Triclinic Cs3P2Br4Cl5 from first principles

This crystal was derived from Cs3Sb2Cl9 (P321) by replacing Sb by P, then replacing 44.4% of the Cl by Br in an ordered pattern.

How was it computed?
r2SCAN: meta-GGA DFT (VASP), gave the structure
HSE06@PBE: hybrid DFT (GPAW), at the r2SCAN geometry
PBEsol: plane-wave DFT (VASP), relaxed for itself

Computing times, on virtual CPUs of a shared Intel Xeon server
Method | k-points | One run
r2SCAN (VASP) | 4×4×3 | not given
r2SCAN (GPAW) | 4×4×3 | 16 min on 8 CPUs
PBEsol (VASP) | 4×4×3 | not given
rSCAN (Quantum ESPRESSO) | 4×4×3 | not given
HSE06@PBE (GPAW) | 3×3×2 | 6 min on 4 CPUs
One run is the wall time to compute the 14-atom cell from scratch, at fixed geometry with those k-points, plus any analysis of its bands, orbitals and charges, which differs between methods.

The formation energy's elemental references include the Br2 molecule and orthorhombic P.

Where are the atoms?
Triclinic, P1 (No. 1), with a = 7.522 Å, b = 7.563 Å, c = 9.151 Å, α = 89.8°, β = 89.9°, γ = 60.3°
Cl (0.508, 0.512, 0.020), (0.800, 0.382, 0.314), (0.491, 0.005, 0.988), (0.196, 0.193, 0.680), (0.194, 0.615, 0.680)
Br (0.351, 0.818, 0.329), (0.000, 0.495, 0.994), (0.650, 0.181, 0.670), (0.827, 0.818, 0.335)
P (0.332, 0.330, 0.808), (0.658, 0.657, 0.184)
Cs (0.338, 0.323, 0.310), (0.660, 0.676, 0.684), (0.994, 0.995, 0.003)

What is known of its stability?
At 0 K, the machine-learned potential SevenNet-0 finds no imaginary vibration in a supercell of 56 atoms.

What does the calculation predict?
Property | Method and value
Band gap (eV) | r2SCAN gives 2.09, HSE06@PBE gives 2.65, PBEsol gives 1.72
Formation energy (eV/atom) | r2SCAN gives −1.340, PBEsol gives −1.246
Volume per atom (Å³) | r2SCAN gives 32.30, PBEsol gives 30.48
Harmonic-mean hole mass (m_e) | r2SCAN gives 1.09, PBEsol gives 0.98

In r2SCAN the gap is direct; the valence edge is mainly Br p, Cl p and P s; the conduction edge is mainly P p and Br p. The machine-learned potential SevenNet-0 disagrees on the volume per atom, giving 36.84 Å³.